Relaxed structures: GaAl3As3Sb

In GaAl3As3Sb, every Al atom was replaced by B or In. Each began in the structure of GaAl3As3Sb, and the atoms and the lattice relaxed within its symmetry.

GaAl3As3Sb (P3m1), relaxed in LDA (GPAW):
{"group": "P3m1", "cell": {"a": 4.053, "c": 13.371}, "sites": [["Al", "1b", "1/3", "2/3", 0.0129], ["Al", "1c", "2/3", "1/3", 0.254], ["Al", "1c", "2/3", "1/3", 0.7384], ["As", "1b", "1/3", "2/3", 0.1959], ["As", "1b", "1/3", "2/3", 0.6808], ["As", "1c", "2/3", "1/3", 0.4374], ["Ga", "1b", "1/3", "2/3", 0.4974], ["Sb", "1c", "2/3", "1/3", 0.9352]]}

GaAl3As3Sb (P3m1), relaxed in SCAN (GPAW):
{"group": "P3m1", "cell": {"a": 4.083, "c": 13.482}, "sites": [["Al", "1b", "1/3", "2/3", 0.0131], ["Al", "1c", "2/3", "1/3", 0.2541], ["Al", "1c", "2/3", "1/3", 0.7385], ["As", "1b", "1/3", "2/3", 0.1958], ["As", "1b", "1/3", "2/3", 0.6807], ["As", "1c", "2/3", "1/3", 0.4371], ["Ga", "1b", "1/3", "2/3", 0.4973], ["Sb", "1c", "2/3", "1/3", 0.9355]]}

GaAl3As3Sb (P3m1), relaxed in optB88-vdW (CP2K):
{"group": "P3m1", "cell": {"a": 4.139, "c": 13.656}, "sites": [["Al", "1b", "1/3", "2/3", 0.0127], ["Al", "1c", "2/3", "1/3", 0.2535], ["Al", "1c", "2/3", "1/3", 0.7393], ["As", "1b", "1/3", "2/3", 0.1953], ["As", "1b", "1/3", "2/3", 0.6817], ["As", "1c", "2/3", "1/3", 0.4361], ["Ga", "1b", "1/3", "2/3", 0.497], ["Sb", "1c", "2/3", "1/3", 0.9365]]}

GaB3As3Sb (P3m1), relaxed in PBEsol (our DFT code):
{"group": "P3m1", "cell": {"a": 3.581, "c": 12.027}, "sites": [["As", "1b", "1/3", "2/3", 0.1848], ["As", "1b", "1/3", "2/3", 0.7021], ["As", "1c", "2/3", "1/3", 0.4119], ["B", "1b", "1/3", "2/3", 0.0123], ["B", "1c", "2/3", "1/3", 0.2398], ["B", "1c", "2/3", "1/3", 0.7555], ["Ga", "1b", "1/3", "2/3", 0.5], ["Sb", "1c", "2/3", "1/3", 0.9456]]}

GaB3As3Sb (P3m1), relaxed in LDA (GPAW):
{"group": "P3m1", "cell": {"a": 3.556, "c": 11.961}, "sites": [["As", "1b", "1/3", "2/3", 0.1843], ["As", "1b", "1/3", "2/3", 0.7031], ["As", "1c", "2/3", "1/3", 0.411], ["B", "1b", "1/3", "2/3", 0.0117], ["B", "1c", "2/3", "1/3", 0.2391], ["B", "1c", "2/3", "1/3", 0.7564], ["Ga", "1b", "1/3", "2/3", 0.5006], ["Sb", "1c", "2/3", "1/3", 0.9457]]}

GaB3As3Sb (P3m1), relaxed in SCAN (GPAW):
{"group": "P3m1", "cell": {"a": 3.595, "c": 12.056}, "sites": [["As", "1b", "1/3", "2/3", 0.185], ["As", "1b", "1/3", "2/3", 0.7016], ["As", "1c", "2/3", "1/3", 0.4123], ["B", "1b", "1/3", "2/3", 0.0123], ["B", "1c", "2/3", "1/3", 0.2404], ["B", "1c", "2/3", "1/3", 0.7556], ["Ga", "1b", "1/3", "2/3", 0.4991], ["Sb", "1c", "2/3", "1/3", 0.9458]]}

GaB3As3Sb (P3m1), relaxed in HSE06 (our DFT code):
{"group": "P3m1", "cell": {"a": 3.591, "c": 12.046}, "sites": [["As", "1b", "1/3", "2/3", 0.1848], ["As", "1b", "1/3", "2/3", 0.702], ["As", "1c", "2/3", "1/3", 0.4122], ["B", "1b", "1/3", "2/3", 0.0121], ["B", "1c", "2/3", "1/3", 0.2398], ["B", "1c", "2/3", "1/3", 0.756], ["Ga", "1b", "1/3", "2/3", 0.4992], ["Sb", "1c", "2/3", "1/3", 0.946]]}

GaB3As3Sb (P3m1), relaxed in optB88-vdW (CP2K):
{"group": "P3m1", "cell": {"a": 3.649, "c": 12.218}, "sites": [["As", "1b", "1/3", "2/3", 0.1847], ["As", "1b", "1/3", "2/3", 0.7015], ["As", "1c", "2/3", "1/3", 0.4125], ["B", "1b", "1/3", "2/3", 0.0117], ["B", "1c", "2/3", "1/3", 0.2403], ["B", "1c", "2/3", "1/3", 0.7563], ["Ga", "1b", "1/3", "2/3", 0.4988], ["Sb", "1c", "2/3", "1/3", 0.9461]]}
